Computed properties of ScZrGa2Ge2 (Amm2)

The starting structure is that of ZrGa2 (Cmmm), with half of the Ga replaced by Ge and half of the Zr replaced by Sc in one ordered arrangement.

r2SCAN: meta-GGA DFT (our DFT code), gave the structure
PBEsol: plane-wave DFT (our DFT code), relaxed for itself
PET-OMAD-S: machine-learned potential, relaxed for itself

Computing times, on virtual CPUs of a shared Intel Xeon (Granite Rapids) server
Method | k-points | One run
r2SCAN (our DFT code) | 9×10×10 | 96 s on 6 CPUs
r2SCAN (VASP) | 9×10×10 | not given
PBEsol (our DFT code) | 9×10×10 | 3.7 min on 1 CPU
r2SCAN+SOC (our DFT code) | 9×10×10 | 14 min on 2 CPUs
PET-OMAD-S | n/a | under 1 s on 1 CPU
One run is the wall time to compute the 6-atom cell from scratch, at fixed geometry with those k-points, plus any analysis of its bands, orbitals and charges, which differs between methods.

The density of states is a broadened average over interpolated bands, and can be 20% or more from the value at the Fermi level itself.

The crystal is orthorhombic (Amm2). Its primitive cell in POSCAR format:
ScZrGa2Ge2
1.0
3.9674 0 0
0 -1.9461 -6.948
0 1.9461 -6.948
Sc Ga Ge Zr
1 2 2 1
Direct
0.5 0.6497 0.6497
0.5 0.0016 0.0016
0 0.5019 0.5019
0 0.1745 0.1745
0 0.8179 0.8179
0.5 0.3544 0.3544

At 0 K, PBEsol finds no imaginary vibration at the zone centre.

Formation energy (eV/atom): r2SCAN gives −0.574, PBEsol gives −0.629, PET-OMAD-S gives −0.640
Volume per atom (Å³): r2SCAN gives 17.88, PBEsol gives 17.42, PET-OMAD-S gives 17.37
Bulk modulus (GPa): PET-OMAD-S gives 94
Density of states at E_F (states/eV per atom): r2SCAN gives 0.37, PBEsol gives 0.38
Highest phonon at Γ (cm⁻¹): PBEsol gives 281, PET-OMAD-S gives 271

It has no band gap in r2SCAN, and the states at the Fermi level are mainly Zr d, Ga p and Sc d.